Relaxed structures: Fe2YO

A uniaxial stress strained Fe2YO along [010]. Positive strain is tensile. Indices refer to the conventional cell of the ordered crystal (Imma). The atoms and the rest of the lattice relaxed, so that the only stress is the imposed one.

Fe2YO (Imma), spin-polarized, relaxed in PBEsol (GPAW):
{"group": "Imma", "cell": {"a": 4.876, "b": 6.986, "c": 6.524}, "sites": [["Fe", "4b", 0, 0, 0.5], ["Fe", "4d", 0.25, 0.25, 0.75], ["O", "4e", 0, 0.25, 0.5197], ["Y", "4e", 0, 0.25, 0.0994]]}

Fe2YO (Imma), -0.5% uniaxial strain along [010], spin-polarized, relaxed in PBEsol (GPAW):
{"group": "Imma", "cell": {"a": 4.88, "b": 6.951, "c": 6.546}, "sites": [["Fe", "4b", 0, 0, 0.5], ["Fe", "4d", 0.25, 0.25, 0.75], ["O", "4e", 0, 0.25, 0.5213], ["Y", "4e", 0, 0.25, 0.0993]]}

Fe2YO (Imma), -1% uniaxial strain along [010], spin-polarized, relaxed in PBEsol (GPAW):
{"group": "Imma", "cell": {"a": 4.885, "b": 6.916, "c": 6.557}, "sites": [["Fe", "4b", 0, 0, 0.5], ["Fe", "4d", 0.25, 0.25, 0.75], ["O", "4e", 0, 0.25, 0.522], ["Y", "4e", 0, 0.25, 0.0994]]}

Fe2YO (Imma), -1.5% uniaxial strain along [010], spin-polarized, relaxed in PBEsol (GPAW):
{"group": "Imma", "cell": {"a": 4.889, "b": 6.881, "c": 6.57}, "sites": [["Fe", "4b", 0, 0, 0.5], ["Fe", "4d", 0.25, 0.25, 0.75], ["O", "4e", 0, 0.25, 0.5228], ["Y", "4e", 0, 0.25, 0.0995]]}

Fe2YO (Imma), -1.5% uniaxial strain along [010], other dimensions held, spin-polarized, relaxed in PBEsol (GPAW):
{"group": "Imma", "cell": {"a": 4.876, "b": 6.881, "c": 6.523}, "sites": [["Fe", "4b", 0, 0, 0.5], ["Fe", "4d", 0.25, 0.25, 0.75], ["O", "4e", 0, 0.25, 0.5211], ["Y", "4e", 0, 0.25, 0.1002]]}
